Relaxed structures: Al3AsSb2

In Al3AsSb2, every Al atom was replaced by Ga or In. Each began in the structure of Al3AsSb2, and the atoms and the lattice relaxed within its symmetry.

Al3AsSb2 (P3m1), relaxed in BLYP (SIESTA):
{"group": "P3m1", "cell": {"a": 4.38, "c": 10.729}, "sites": [["Al", "1a", 0, 0, 0.9873], ["Al", "1b", "1/3", "2/3", 0.6788], ["Al", "1c", "2/3", "1/3", 0.3331], ["As", "1a", 0, 0, 0.7505], ["Sb", "1b", "1/3", "2/3", 0.4229], ["Sb", "1c", "2/3", "1/3", 0.0774]]}

Ga3AsSb2 (P3m1), relaxed in BLYP (SIESTA):
{"group": "P3m1", "cell": {"a": 4.409, "c": 10.778}, "sites": [["As", "1a", 0, 0, 0.7512], ["Ga", "1a", 0, 0, 0.9884], ["Ga", "1b", "1/3", "2/3", 0.6784], ["Ga", "1c", "2/3", "1/3", 0.3327], ["Sb", "1b", "1/3", "2/3", 0.4217], ["Sb", "1c", "2/3", "1/3", 0.0776]]}

In3AsSb2 (P3m1), relaxed in LDA (GPAW):
{"group": "P3m1", "cell": {"a": 4.453, "c": 10.909}, "sites": [["As", "1a", 0, 0, 0.7489], ["In", "1a", 0, 0, 0.988], ["In", "1b", "1/3", "2/3", 0.6788], ["In", "1c", "2/3", "1/3", 0.3327], ["Sb", "1b", "1/3", "2/3", 0.4231], ["Sb", "1c", "2/3", "1/3", 0.0785]]}

In3AsSb2 (P3m1), relaxed in BLYP (SIESTA):
{"group": "P3m1", "cell": {"a": 4.71, "c": 11.528}, "sites": [["As", "1a", 0, 0, 0.75], ["In", "1a", 0, 0, 0.9886], ["In", "1b", "1/3", "2/3", 0.6783], ["In", "1c", "2/3", "1/3", 0.3328], ["Sb", "1b", "1/3", "2/3", 0.4222], ["Sb", "1c", "2/3", "1/3", 0.0782]]}

Ga3AsSb2 (P3m1), held on the lattice of Al3AsSb2, relaxed in r2SCAN (VASP):
{"group": "P3m1", "cell": {"a": 4.255, "c": 10.435}, "sites": [["As", "1a", 0, 0, 0.751], ["Ga", "1a", 0, 0, 0.9877], ["Ga", "1b", "1/3", "2/3", 0.6788], ["Ga", "1c", "2/3", "1/3", 0.3326], ["Sb", "1b", "1/3", "2/3", 0.4224], ["Sb", "1c", "2/3", "1/3", 0.0776]]}

Ga3AsSb2 (P3m1), held on the lattice of Al3AsSb2, relaxed in PBEsol (VASP):
{"group": "P3m1", "cell": {"a": 4.249, "c": 10.417}, "sites": [["As", "1a", 0, 0, 0.7505], ["Ga", "1a", 0, 0, 0.9875], ["Ga", "1b", "1/3", "2/3", 0.6791], ["Ga", "1c", "2/3", "1/3", 0.3326], ["Sb", "1b", "1/3", "2/3", 0.4226], ["Sb", "1c", "2/3", "1/3", 0.0777]]}

Ga3AsSb2 (P3m1), held on the lattice of Al3AsSb2, relaxed in LDA (GPAW):
{"group": "P3m1", "cell": {"a": 4.206, "c": 10.311}, "sites": [["As", "1a", 0, 0, 0.7502], ["Ga", "1a", 0, 0, 0.9883], ["Ga", "1b", "1/3", "2/3", 0.6783], ["Ga", "1c", "2/3", "1/3", 0.3327], ["Sb", "1b", "1/3", "2/3", 0.4224], ["Sb", "1c", "2/3", "1/3", 0.078]]}

Ga3AsSb2 (P3m1), held on the lattice of Al3AsSb2, relaxed in BLYP (SIESTA):
{"group": "P3m1", "cell": {"a": 4.38, "c": 10.724}, "sites": [["As", "1a", 0, 0, 0.751], ["Ga", "1a", 0, 0, 0.9883], ["Ga", "1b", "1/3", "2/3", 0.6783], ["Ga", "1c", "2/3", "1/3", 0.3328], ["Sb", "1b", "1/3", "2/3", 0.4219], ["Sb", "1c", "2/3", "1/3", 0.0777]]}
